Relaxed structures: HfZrSe2Te2

In a sheet of HfZrSe2Te2, every Zr atom was replaced by Ti or Sn. Each began in the structure of HfZrSe2Te2, and the atoms and the in-plane lattice relaxed within its symmetry.

A sheet of HfTiSe2Te2, relaxed in PBE (VASP):
6
Lattice="0 -6.5117 0 3.7262 0 0 0 0 16.6207" pbc="T T F"
Te 1.863 -5.369 6.447
Se 0 -2.214 6.834
Ti 1.863 -3.256 8.31
Hf 0 0 8.31
Se 0 -4.298 9.787
Te 1.863 -1.142 10.174

A sheet of HfSnSe2Te2, relaxed in PBE (VASP):
6
Lattice="0 -6.9756 0 3.8599 0 0 0 0 16.6768" pbc="T T F"
Te 1.93 -5.867 6.482
Se 0 -2.203 6.813
Sn 1.93 -3.488 8.338
Hf 0 0 8.338
Se 0 -4.773 9.864
Te 1.93 -1.108 10.195

A sheet of HfTiSe2Te2, held on the lattice of HfZrSe2Te2, relaxed in PBE (VASP):
6
Lattice="0 -6.7107 0 3.8748 0 0 0 0 16.7123" pbc="T T F"
Te 1.937 -5.54 6.553
Se 0 -2.28 6.939
Ti 1.937 -3.355 8.356
Hf 0 0 8.356
Se 0 -4.43 9.774
Te 1.937 -1.171 10.16
